GdMn2F8 (I-42m)

The starting structure is that of TbCd2F8 (I-4), with Tb replaced by Gd, and Cd replaced by Mn.

VASP relaxed the atoms and the lattice in PBE+U, with PBE PAW potentials (F, Mn_pv, Gd), a 520 eV cutoff, Gaussian smearing of 0.05 eV, U = 3.9 eV on Mn d, U = 6 eV on Gd f and 6×6×6 k-points along the computed cell's own vectors. The spins are collinear and spin–orbit coupling is left out, so no moment has an orbital part. An atom's moment is the part within a sphere round it, so the atoms' moments needn't add up to the cell's. In a test, such moments on V to Ni lay typically 0.2 to 0.4 μB from measured ordered moments. In a test, a search of spin orders like the one below ended with antiparallel spins for three in four known antiferromagnets, and with parallel ones for seven in eight ferromagnets.

Computing times, on virtual CPUs of a shared Intel Xeon server
Method | k-points | Work | Runs | Total CPU time
PBE+U (VASP) | 6×6×6 | 1 cell of 11 atoms, relaxed | 7 | 14 h
A total includes any relaxation, mostly from another method's geometry, and further runs for band edges, spin states, other properties or references, whose cells and meshes can differ.

A machine-learned potential finds that the relaxed structure, once disturbed, distorts and gains about 8 meV per atom or more. The PBE+U formation energy is against the pure elements, each relaxed by the same method but with no U on Mn. It includes the fitted corrections of Wang et al. (2021) that the Materials Project uses: −0.462 eV for each F and −1.668 eV for each Mn. In a test on known compounds, such values lay typically 0.05 eV per atom from measured enthalpies, and over 0.18 in one case of ten. It doesn't show whether the crystal is stable against other compounds.

The crystal is tetragonal (I-42m). Its 11-atom cell in fractional coordinates:
a, b, c = 6.729, 6.729, 6.729 Å; α, β, γ = 135.83°, 135.83°, 64.24°
F 0.2832 0.8639 0
F 0.7168 0.7168 0.5808
F 0.1361 0.1361 0.4192
F 0.8708 0.8708 0.3785
F 0.5077 0.1292 0
F 0.1292 0.5077 0
F 0.4923 0.4923 0.6215
F 0.8639 0.2832 0
Mn 0.1858 0.1858 0
Mn 0.8142 0.8142 0
Gd 0.5 0.5 0

Spin moments in μB, in the same order of atoms:
PBE+U: −0.01 −0.01 −0.01 0.01 0.01 0.01 0.01 −0.01 4.32 4.32 6.85

Net spin moment of the 11-atom cell: PBE+U gives 16.00 μB
Formation energy: PBE+U gives −3.374 eV/atom
Volume: PBE+U gives 13.26 Å³ per atom

In PBE+U the state given has parallel spins, and no gap or one of under 0.1 eV. Its spins started with sizes of 5 μB on Mn and 7 μB on Gd. The crystal was first relaxed from a start with parallel spins, and two other patterns of signs were then tried at that geometry. The first state is the one given. The nearest other had antiparallel spins that cancel, and lay within 1 meV per atom of Gd or Mn of it, above or below. So small a difference leaves the true order open. The relaxation kept the symmetry of the atoms and their starting spins. Any distortions of under 0.02 Å were then averaged out. The crystal started in the space group I-4 and ended in I-42m.